Relaxed structures: TiN

Films of TiN with (001) faces were cut to different thicknesses. Each has the bulk's composition, and bare surfaces. The in-plane lattice was held at the bulk's, and all atoms relaxed.

The (001) surface of TiN (Fm-3m), 12.7 Å film, relaxed in PBE (VASP):
12
Lattice="3.0046 0 0 0 3.0046 0 0 0 23.623" pbc="T T F"
N 0 0 6.44
Ti 1.502 1.502 6.624
Ti 0 0 8.64
N 1.502 1.502 8.61
Ti 1.502 1.502 10.717
N 0 0 10.773
N 1.502 1.502 12.85
Ti 0 0 12.906
N 0 0 15.013
Ti 1.502 1.502 14.983
Ti 0 0 16.999
N 1.502 1.502 17.183
